Relaxed structures: Mn2ReCSn

Biaxial strain was applied to Mn2ReCSn in the (001) plane. Positive strain is tensile. The atoms and the rest of the lattice relaxed, so that the only stress is the imposed one.

Mn2ReCSn (P4/mmm), -0.5% biaxial strain in the (001) plane, spin-polarized, relaxed in PBEsol (GPAW):
{"group": "P4/mmm", "cell": {"a": 3.88, "c": 4.088}, "sites": [["C", "1d", 0.5, 0.5, 0.5], ["Mn", "2e", 0, 0.5, 0.5], ["Re", "1c", 0.5, 0.5, 0], ["Sn", "1a", 0, 0, 0]]}

Mn2ReCSn (P4/mmm), +0.5% biaxial strain in the (001) plane, spin-polarized, relaxed in PBEsol (GPAW):
{"group": "P4/mmm", "cell": {"a": 3.919, "c": 4.072}, "sites": [["C", "1d", 0.5, 0.5, 0.5], ["Mn", "2e", 0, 0.5, 0.5], ["Re", "1c", 0.5, 0.5, 0], ["Sn", "1a", 0, 0, 0]]}

Mn2ReCSn (P4/mmm), +1% biaxial strain in the (001) plane, spin-polarized, relaxed in PBEsol (GPAW):
{"group": "P4/mmm", "cell": {"a": 3.939, "c": 4.064}, "sites": [["C", "1d", 0.5, 0.5, 0.5], ["Mn", "2e", 0, 0.5, 0.5], ["Re", "1c", 0.5, 0.5, 0], ["Sn", "1a", 0, 0, 0]]}

Mn2ReCSn (P4/mmm), +1% biaxial strain in the (001) plane, other dimensions held, spin-polarized, relaxed in PBEsol (GPAW):
{"group": "P4/mmm", "cell": {"a": 3.939, "c": 4.08}, "sites": [["C", "1d", 0.5, 0.5, 0.5], ["Mn", "2e", 0, 0.5, 0.5], ["Re", "1c", 0.5, 0.5, 0], ["Sn", "1a", 0, 0, 0]]}
